Relaxed structures: Nb2S3Se

One point defect at a time was put into Nb2S3Se: S vacancy (site 4 of 6); S-on-Se antisite (site 1 of 2); Se vacancy (site 2 of 2). The perfect cell has 36 atoms. Its lattice was held, and the atoms relaxed.

A neutral S vacancy (site 4 of 6) in Nb2S3Se (P3m1), 36-atom cell, relaxed in PBE+D3(BJ):
{"group": "P31m", "cell": {"a": 5.777, "c": 24.224}, "sites": [["Nb", "1a", 0, 0, 0.3742], ["Nb", "1a", 0, 0, 0.8716], ["Nb", "2b", "1/3", "2/3", 0.3744], ["Nb", "2b", "1/3", "2/3", 0.872], ["Nb", "3c", 0, 0.6266, 0.1278], ["Nb", "3c", 0, 0.6667, 0.617], ["S", "1a", 0, 0, 0.0881], ["S", "1a", 0, 0, 0.5544], ["S", "2b", "1/3", "2/3", 0.0609], ["S", "2b", "1/3", "2/3", 0.1945], ["S", "2b", "1/3", "2/3", 0.5544], ["S", "3c", 0, 0.6662, 0.8091], ["S", "3c", 0, 0.6668, 0.4384], ["S", "3c", 0, 0.6669, 0.3101], ["Se", "1a", 0, 0, 0.6891], ["Se", "2b", "1/3", "2/3", 0.689], ["Se", "3c", 0, 0.6677, 0.9438]]}

A neutral S-on-Se antisite (site 1 of 2) in Nb2S3Se (P3m1), 36-atom cell, relaxed in PBE+D3(BJ):
{"group": "P31m", "cell": {"a": 5.777, "c": 24.224}, "sites": [["Nb", "1a", 0, 0, 0.1283], ["Nb", "1a", 0, 0, 0.618], ["Nb", "2b", "1/3", "2/3", 0.1285], ["Nb", "2b", "1/3", "2/3", 0.6179], ["Nb", "3c", 0, 0.3301, 0.874], ["Nb", "3c", 0, 0.3333, 0.3745], ["S", "1a", 0, 0, 0.3104], ["S", "1a", 0, 0, 0.4387], ["S", "1a", 0, 0, 0.8094], ["S", "1a", 0, 0, 0.9386], ["S", "2b", "1/3", "2/3", 0.3104], ["S", "2b", "1/3", "2/3", 0.4387], ["S", "2b", "1/3", "2/3", 0.8112], ["S", "3c", 0, 0.3331, 0.0642], ["S", "3c", 0, 0.3332, 0.5553], ["S", "3c", 0, 0.3333, 0.1925], ["Se", "2b", "1/3", "2/3", 0.9457], ["Se", "3c", 0, 0.3335, 0.69]]}

A neutral Se vacancy (site 2 of 2) in Nb2S3Se (P3m1), 36-atom cell, relaxed in PBE+D3(BJ):
{"group": "P31m", "cell": {"a": 5.777, "c": 24.224}, "sites": [["Nb", "1a", 0, 0, 0.3746], ["Nb", "1a", 0, 0, 0.8711], ["Nb", "2b", "1/3", "2/3", 0.3742], ["Nb", "2b", "1/3", "2/3", 0.872], ["Nb", "3c", 0, 0.6286, 0.6167], ["Nb", "3c", 0, 0.6667, 0.1288], ["S", "1a", 0, 0, 0.0645], ["S", "1a", 0, 0, 0.1929], ["S", "1a", 0, 0, 0.5767], ["S", "2b", "1/3", "2/3", 0.0645], ["S", "2b", "1/3", "2/3", 0.1928], ["S", "2b", "1/3", "2/3", 0.5509], ["S", "3c", 0, 0.6659, 0.8086], ["S", "3c", 0, 0.6669, 0.3104], ["S", "3c", 0, 0.6671, 0.4387], ["Se", "2b", "1/3", "2/3", 0.6911], ["Se", "3c", 0, 0.6672, 0.9434]]}
